Relaxed structures: MgZn3S4

The amount of P in strained MgZn3S4 was varied, by putting it in place of one S atom (next to 2 Mg and 2 Zn) in cells of 32, 16 and 8 atoms. In each cell the atoms and the lattice normal to the strained plane relaxed.

MgZn3S4 (Pmm2), under +3% of biaxial strain in the (001) plane, relaxed in PBE (VASP):
{"group": "Pmm2", "cell": {"a": 4.009, "b": 8.027, "c": 5.3}, "sites": [["Mg", "1c", 0.5, 0, 0.0014], ["S", "1a", 0, 0, 0.2674], ["S", "1b", 0, 0.5, 0.2446], ["S", "2h", 0.5, 0.2573, 0.7444], ["Zn", "1d", 0.5, 0.5, 0.998], ["Zn", "2g", 0, 0.2554, 0.4998]]}

MgZn3S4 (Pmm2), under +3% of biaxial strain in the (001) plane, relaxed in PBEsol+U (Quantum ESPRESSO):
{"group": "Pmm2", "cell": {"a": 4.009, "b": 8.027, "c": 5.136}, "sites": [["Mg", "1c", 0.5, 0, 0.0006], ["S", "1a", 0, 0, 0.2697], ["S", "1b", 0, 0.5, 0.2439], ["S", "2h", 0.5, 0.2583, 0.7438], ["Zn", "1d", 0.5, 0.5, 0.9983], ["Zn", "2g", 0, 0.2558, 0.4999]]}

MgZn3S4 (Pmm2), under +3% of biaxial strain in the (001) plane, relaxed in r2SCAN (GPAW):
{"group": "Pmm2", "cell": {"a": 4.009, "b": 8.027, "c": 5.158}, "sites": [["Mg", "1c", 0.5, 0, 0.0008], ["S", "1a", 0, 0, 0.2705], ["S", "1b", 0, 0.5, 0.2438], ["S", "2h", 0.5, 0.2587, 0.7435], ["Zn", "1d", 0.5, 0.5, 0.9982], ["Zn", "2g", 0, 0.2563, 0.4999]]}

MgZn3S4 (Pmm2), under +3% of biaxial strain in the (001) plane, relaxed in RPBE (SIESTA):
{"group": "Pmm2", "cell": {"a": 4.009, "b": 8.027, "c": 5.446}, "sites": [["Mg", "1c", 0.5, 0, 0.0008], ["S", "1a", 0, 0, 0.2692], ["S", "1b", 0, 0.5, 0.2446], ["S", "2h", 0.5, 0.2586, 0.7432], ["Zn", "1d", 0.5, 0.5, 0.9991], ["Zn", "2g", 0, 0.2558, 0.4999]]}

P substituting for S (next to 2 Mg and 2 Zn) in MgZn3S4 (Pmm2), under +3% of biaxial strain in the (001) plane, 6.25% P, spin-polarized, relaxed in RPBE (SIESTA):
{"group": "Fmm2", "cell": {"a": 16.034, "b": 16.054, "c": 10.969}, "sites": [["Mg", "8d", 0.1235, 0, 0.9895], ["Mg", "8d", 0.1265, 0, 0.5014], ["P", "4a", 0, 0, 0.1452], ["S", "4a", 0, 0, 0.6339], ["S", "8b", 0.25, 0.25, 0.1225], ["S", "8c", 0, 0.2495, 0.1235], ["S", "8d", 0.2453, 0, 0.1339], ["S", "16e", 0.1253, 0.1305, 0.8683], ["S", "16e", 0.126, 0.1303, 0.3751], ["Zn", "8c", 0, 0.127, 0.2533], ["Zn", "8c", 0, 0.1282, 0.7476], ["Zn", "16e", 0.1246, 0.2492, 0.0012], ["Zn", "16e", 0.2484, 0.1283, 0.2497]]}

P substituting for S (next to 2 Mg and 2 Zn) in MgZn3S4 (Pmm2), under +3% of biaxial strain in the (001) plane, 12.5% P, spin-polarized, relaxed in PBE (VASP):
16
Lattice="-4.0085 0 -5.3282 4.0085 0 -5.3282 0 -8.0272 0" pbc="T T T"
S 0 -4.014 -9.337
P 0 0 -9.188
Zn 0 -5.999 -8.042
Zn 0 -2.028 -8.042
S -2.004 -5.942 -6.685
S 2.004 -5.942 -6.685
S -2.004 -2.085 -6.685
S 2.004 -2.085 -6.685
Mg -1.964 0 -5.366
Mg 1.964 0 -5.366
Zn -2.005 -4.014 -5.32
Zn 2.005 -4.014 -5.32
S 0 -4.014 -4.014
S 0 0 -3.881
Zn 0 -5.972 -2.646
Zn 0 -2.055 -2.646

P substituting for S (next to 2 Mg and 2 Zn) in MgZn3S4 (Pmm2), under +3% of biaxial strain in the (001) plane, 12.5% P, spin-polarized, relaxed in RPBE (SIESTA):
16
Lattice="-4.0085 0 -5.5006 4.0085 0 -5.5006 0 -8.0272 0" pbc="T T T"
S 0 -4.014 -9.627
P 0 0 -9.46
Zn 0 -5.993 -8.259
Zn 0 -2.034 -8.259
S -2.014 -5.923 -6.911
S 2.014 -5.923 -6.911
S -2.014 -2.104 -6.911
S 2.014 -2.104 -6.911
Mg -1.987 0 -5.566
Mg 1.987 0 -5.566
Zn -2.022 -4.014 -5.476
Zn 2.022 -4.014 -5.476
S 0 -4.014 -4.158
S 0 0 -4.021
Zn 0 -5.966 -2.75
Zn 0 -2.061 -2.75

P substituting for S (next to 2 Mg and 2 Zn) in MgZn3S4 (Pmm2), under +3% of biaxial strain in the (001) plane, 25% P, spin-polarized, relaxed in PBE (VASP):
8
Lattice="-4.0085 0 0 0 0 -5.4041 0 -8.0272 0" pbc="T T T"
Zn -2.004 -4.014 -5.356
S 0 -4.014 -4.057
P 0 0 -3.882
Zn 0 -5.993 -2.708
Zn 0 -2.035 -2.708
S -2.004 -5.899 -1.379
S -2.004 -2.128 -1.379
Mg -2.004 0 -0.146

P substituting for S (next to 2 Mg and 2 Zn) in MgZn3S4 (Pmm2), under +3% of biaxial strain in the (001) plane, 25% P, spin-polarized, relaxed in PBEsol+U (Quantum ESPRESSO):
8
Lattice="-4.0085 0 0 0 0 -5.2271 0 -8.0272 0" pbc="T T T"
Zn -2.004 -4.014 -5.174
S 0 -4.014 -3.925
P 0 0 -3.744
Zn 0 -5.98 -2.617
Zn 0 -2.047 -2.617
S -2.004 -5.889 -1.336
S -2.004 -2.138 -1.336
Mg -2.004 0 -0.159

P substituting for S (next to 2 Mg and 2 Zn) in MgZn3S4 (Pmm2), under +3% of biaxial strain in the (001) plane, 25% P, spin-polarized, relaxed in r2SCAN (GPAW):
8
Lattice="-4.0085 0 0 0 0 -5.2644 0 -8.0272 0" pbc="T T T"
Zn -2.004 -4.014 -5.212
S 0 -4.014 -3.954
P 0 0 -3.765
Zn 0 -5.984 -2.636
Zn 0 -2.043 -2.636
S -2.004 -5.884 -1.347
S -2.004 -2.143 -1.347
Mg -2.004 0 -0.159

P substituting for S (next to 2 Mg and 2 Zn) in MgZn3S4 (Pmm2), under +3% of biaxial strain in the (001) plane, 25% P, spin-polarized, relaxed in RPBE (SIESTA):
8
Lattice="-4.0085 0 0 0 0 -5.5693 0 -8.0272 0" pbc="T T T"
Zn -2.004 -4.014 -5.513
S 0 -4.014 -4.186
P 0 0 -4.002
Zn 0 -5.984 -2.782
Zn 0 -2.043 -2.782
S -2.004 -5.886 -1.432
S -2.004 -2.141 -1.432
Mg -2.004 0 -0.149
